Tetragonal Ce4Te3SeF4 from first principles

This crystal was derived from CeSF (P4/nmm) by replacing S by Te, then replacing 25% of the Te by Se in an ordered pattern.

How was it computed?
Structure relaxed by PBEsol in the program VASP. Relaxed separately: the machine-learned potential SevenNet-0.

Computing times, on virtual CPUs of a shared Intel Xeon server
Method | k-points | One run
PBEsol (VASP) | 6×6×6 | 13 min on 16 CPUs
SevenNet-0 | n/a | under 1 s on 1 CPU
One run is the wall time to compute the 12-atom cell from scratch, at fixed geometry with those k-points, plus any analysis of its bands, orbitals and charges, which differs between methods.

The density of states is a broadened average over interpolated bands, and can be 20% or more from the value at the Fermi level itself. Bulk Ce4Te3SeF4 was computed with parallel spins. At its relaxed geometry under PBEsol, one antiparallel start ends within 15 meV per magnetic atom, so the true order is left open.

Where are the atoms?
data_Ce4Te3SeF4
_symmetry_space_group_name_H-M 'I4mm'
_symmetry_Int_Tables_number 107
_cell_length_a 5.8
_cell_length_b 5.8
_cell_length_c 15.072
_cell_angle_alpha 90
_cell_angle_beta 90
_cell_angle_gamma 90
loop_
_atom_site_label
_atom_site_fract_x
_atom_site_fract_y
_atom_site_fract_z
F1 0.2548 0.2548 0.2493
Se1 0 0 0.083
Te1 0 0 0.565
Te2 0 0.5 0.4313
Ce1 0 0 0.8536
Ce2 0 0 0.3441
Ce3 0 0.5 0.1471

What does the calculation predict?
Property | Method and value
Formation energy (eV/atom) | PBEsol gives −2.523, SevenNet-0 gives −2.557
Spin moment per atom (μB) | PBEsol gives 0.33
Volume per atom (Å³) | PBEsol gives 21.13, SevenNet-0 gives 22.55
Bulk modulus (GPa) | SevenNet-0 gives 56
Density of states within 0.4 eV of E_F (states/eV per atom) | PBEsol gives 2.35

It has no band gap in PBEsol, and the states at the Fermi level are mainly Ce f.

What is known of its stability?
At 0 K, SevenNet-0 finds no imaginary vibration in a supercell of 48 atoms. Its PBEsol energy of mixing from CeTeF and CeSeF in the P4/nmm structure is +18 meV/atom.